Relaxed structures: Cd6SeSTe4

A uniaxial stress strained Cd6SeSTe4 along [1-100]. Positive strain is tensile. The atoms and the rest of the lattice relaxed, so that the only stress is the imposed one.

Cd6SeSTe4 (P3), relaxed in LDA (VASP):
{"group": "P3", "cell": {"a": 7.638, "c": 7.235}, "sites": [["Cd", "1a", 0, 0, 0.492], ["Cd", "1b", "1/3", "2/3", 0.5327], ["Cd", "1c", "2/3", "1/3", 0.5175], ["Cd", "3d", 0.0097, 0.3575, 0.9867], ["S", "1b", "1/3", "2/3", 0.8788], ["Se", "1c", "2/3", "1/3", 0.8785], ["Te", "1a", 0, 0, 0.8755], ["Te", "3d", 0.0037, 0.3427, 0.3716]]}

Cd6SeSTe4 (P3), -2.4% uniaxial strain along [1-100], relaxed in r2SCAN (VASP):
12
Lattice="6.5922 3.9427 0.0041 -6.5923 3.9427 0.004 0.0001 0.0077 7.4127" pbc="T T T"
Te -2.235 1.417 2.75
Te 2.26 1.374 2.751
Te -0.024 5.249 2.754
Cd -0.001 0.009 3.654
Cd 2.2 3.952 3.847
Cd -2.199 3.952 3.958
S -2.2 3.91 6.509
Se 2.202 3.907 6.506
Te -0.002 7.845 6.49
Cd -2.294 1.447 7.321
Cd -0.06 5.096 7.332
Cd -4.237 5.275 7.328

Cd6SeSTe4 (P3), -2.4% uniaxial strain along [1-100], relaxed in LDA (VASP):
12
Lattice="6.4557 3.862 0.0046 -6.4558 3.8621 0.0042 0.0002 0.0083 7.272" pbc="T T T"
Te 2.216 1.348 2.695
Te -2.189 1.392 2.694
Te -0.024 5.143 2.699
Cd 0 0.01 3.585
Cd 2.156 3.872 3.777
Cd -2.153 3.872 3.888
S -2.155 3.828 6.387
Se 2.157 3.825 6.384
Te -0.004 7.683 6.365
Cd -2.245 1.418 7.183
Cd -0.061 4.994 7.194
Cd -4.151 5.164 7.191

Cd6SeSTe4 (P3), -1.2% uniaxial strain along [1-100], relaxed in r2SCAN (VASP):
12
Lattice="6.6733 3.9213 0.0022 -6.6733 3.9214 0.0022 0 0.0042 7.3939" pbc="T T T"
Te -2.262 1.385 2.748
Te -0.024 5.196 2.749
Te -4.387 5.263 2.75
Cd -0.001 0.005 3.64
Cd 2.226 3.927 3.831
Cd -2.225 3.927 3.942
S -2.225 3.905 6.495
Se 2.227 3.903 6.492
Te -0.001 7.822 6.474
Cd -2.323 1.439 7.299
Cd -0.062 5.071 7.304
Cd -4.288 5.247 7.303

Cd6SeSTe4 (P3), -1.2% uniaxial strain along [1-100], relaxed in LDA (VASP):
12
Lattice="6.5351 3.8406 0.0024 -6.5351 3.8406 0.0021 0.0002 0.0042 7.2538" pbc="T T T"
Te -2.215 1.358 2.691
Te -0.024 5.089 2.694
Te -4.294 5.156 2.694
Cd 0 0.005 3.572
Cd 2.18 3.847 3.762
Cd -2.179 3.846 3.871
Te -0.002 7.661 6.349
S -2.18 3.823 6.373
Se 2.181 3.822 6.371
Cd -2.273 1.41 7.162
Cd -0.063 4.97 7.166
Cd -4.2 5.137 7.165

Cd6SeSTe4 (P3), +1.2% uniaxial strain along [1-100], relaxed in r2SCAN (VASP):
12
Lattice="6.8354 3.8769 -0.0025 -6.8354 3.8769 -0.0025 0 -0.0047 7.3567" pbc="T T T"
Te -2.316 1.312 2.741
Te -4.496 5.148 2.738
Te -0.024 5.085 2.739
Cd 0.001 7.747 3.611
Cd 2.278 3.87 3.799
Cd -2.278 3.87 3.907
Te 0.001 0.022 6.448
S -2.278 3.894 6.464
Se 2.276 3.896 6.462
Cd -0.066 5.021 7.249
Cd -2.381 1.426 7.255
Cd -4.388 5.194 7.251

Cd6SeSTe4 (P3), +1.2% uniaxial strain along [1-100], relaxed in LDA (VASP):
12
Lattice="6.6938 3.7968 -0.0024 -6.6939 3.7971 -0.0022 -0.0001 -0.0044 7.2148" pbc="T T T"
Te -2.268 1.287 2.685
Te -4.402 5.042 2.682
Te -0.025 4.979 2.683
Cd 0 7.588 3.542
Cd 2.23 3.79 3.727
Cd -2.231 3.791 3.836
Te 0.001 0.021 6.322
S -2.23 3.815 6.342
Se 2.229 3.816 6.34
Cd -2.329 1.396 7.115
Cd -0.066 4.919 7.11
Cd -4.299 5.084 7.111

Cd6SeSTe4 (P3), +2.4% uniaxial strain along [1-100], relaxed in r2SCAN (VASP):
12
Lattice="6.9165 3.8541 -0.005 -6.9164 3.854 -0.005 0 -0.0095 7.3369" pbc="T T T"
Te -0.023 5.025 2.732
Te -4.551 5.088 2.731
Te 4.574 5.128 2.731
Cd 0.001 7.692 3.594
Cd 2.304 3.838 3.782
Cd -2.305 3.839 3.888
Te 0.003 0.044 6.436
S -2.303 3.889 6.446
Se 2.301 3.893 6.446
Cd -2.411 1.42 7.232
Cd -0.069 4.998 7.221
Cd -4.437 5.168 7.224

Cd6SeSTe4 (P3), +2.4% uniaxial strain along [1-100], relaxed in LDA (VASP):
12
Lattice="6.7732 3.7741 -0.0053 -6.7733 3.7742 -0.0052 -0.0001 -0.0099 7.1945" pbc="T T T"
Te -0.023 4.919 2.676
Te -4.456 4.981 2.674
Te 4.48 5.022 2.675
Cd 0.001 7.532 3.524
Cd 2.257 3.758 3.71
Cd -2.257 3.76 3.816
Te 0.003 0.044 6.31
S -2.256 3.81 6.323
Se 2.252 3.814 6.323
Cd -2.358 1.39 7.091
Cd -0.07 4.895 7.082
Cd -4.347 5.058 7.083

Cd6SeSTe4 (P3), +2.4% uniaxial strain along [1-100], other dimensions held, relaxed in r2SCAN (VASP):
12
Lattice="6.9165 3.8996 0 -6.9165 3.8996 0 0 0 7.3758" pbc="T T T"
Te -0.023 5.111 2.756
Te -4.552 5.173 2.755
Te 4.575 5.213 2.755
Cd 0 7.793 3.624
Cd 2.305 3.894 3.804
Cd -2.305 3.894 3.911
Te 0.002 0.033 6.469
S -2.304 3.927 6.484
Se 2.302 3.929 6.483
Cd -2.411 1.44 7.272
Cd -0.068 5.057 7.269
Cd -4.438 5.23 7.27

Cd6SeSTe4 (P3), +2.4% uniaxial strain along [1-100], other dimensions held, relaxed in LDA (VASP):
12
Lattice="6.7732 3.8189 0 -6.7732 3.8189 0 0 0 7.2348" pbc="T T T"
Te -0.024 5.005 2.7
Te -4.456 5.067 2.699
Te 4.481 5.108 2.699
Cd 0.001 7.633 3.553
Cd 2.257 3.815 3.733
Cd -2.257 3.815 3.841
Te 0.002 0.031 6.343
S -2.257 3.846 6.363
Se 2.254 3.848 6.361
Cd -2.357 1.408 7.133
Cd -0.068 4.953 7.13
Cd -4.349 5.118 7.132
